Computed properties of Mo2Ni3Au3 (Pmmn)

This crystal was derived from MoPt3 (I4/mmm) by replacing Pt by Au, then making a 2 + 2 superlattice of Au and Pd (100) planes ({110} on the underlying tetragonal axes), then replacing Pd by Ni.

How was it computed?
We optimised the atoms and lattice with plane-wave r2SCAN in VASP, keeping the symmetry. For comparison we relaxed it with PBEsol (VASP) and the machine-learned potential MACE-MPA-0.

Computing times, on virtual CPUs of a shared AMD EPYC server
Method | k-points | One run
r2SCAN (VASP) | 8×4×4 | not given
PBEsol (VASP) | 8×4×4 | not given
MACE-MPA-0 | n/a | under 1 s on 1 CPU
PBEsol+DMFT (w2dynamics) | 10×6×4 | 27 min on 16 CPUs
One run is the wall time to compute the 16-atom cell from scratch, at fixed geometry with those k-points, plus any analysis of its bands, orbitals and charges, which differs between methods. DMFT's k-points and times are for primitive cells, which can have fewer atoms, and one run covers its bands and all the iterations of its loop.

A machine-learned potential finds that this structure, once disturbed, distorts and gains at least 19 meV per atom. The properties listed below are for a state with no moment on Ni. The density of states is a broadened average over interpolated bands, and can be 20% or more from the value at the Fermi level itself.

Where are the atoms?
The crystal is orthorhombic, Pmmn (No. 59, origin choice 1), with a = 3.950 Å, b = 7.840 Å, c = 7.388 Å. Its sites are Mo 2a (0, 0, 0.915), 2a (0, 0, 0.331); Ni 2b (1/2, 0, 0.115), 4e (0, 0.258, 0.107); Au 2b (0, 1/2, 0.368), 4e (0, 0.251, 0.647).

What does the calculation predict?
Property | r2SCAN | PBEsol | MACE-MPA-0
Formation energy (eV/atom) | 0.235 | 0.167 | 0.186
Volume per atom (Å³) | 14.30 | 14.00 | 14.77
Bulk modulus (GPa) | n/a | n/a | 206
Density of states within 0.4 eV of E_F (states/eV per atom) | 1.06 | 1.10 | n/a

It has no band gap in r2SCAN, and the states at the Fermi level are mainly Mo d and Ni d. The force field EAM disagrees on the bulk modulus, giving 146 GPa. Dynamical mean-field theory (PBEsol+DMFT in w2dynamics; U = 3.2 eV and J = 0.53 eV on Mo d; U = 8.5 eV and J = 0.93 eV on Ni d) describes the paramagnet at 600 K. Such results depend on U and J. The paramagnet is a Fermi liquid. It has a mass enhancement of 1.5 and unscreened d moments of up to 0.8 μB.

What is known of its stability?
At 0 K, MACE-MPA-0 finds no imaginary vibration in a supercell of 32 atoms. In r2SCAN it is unstable against its elements.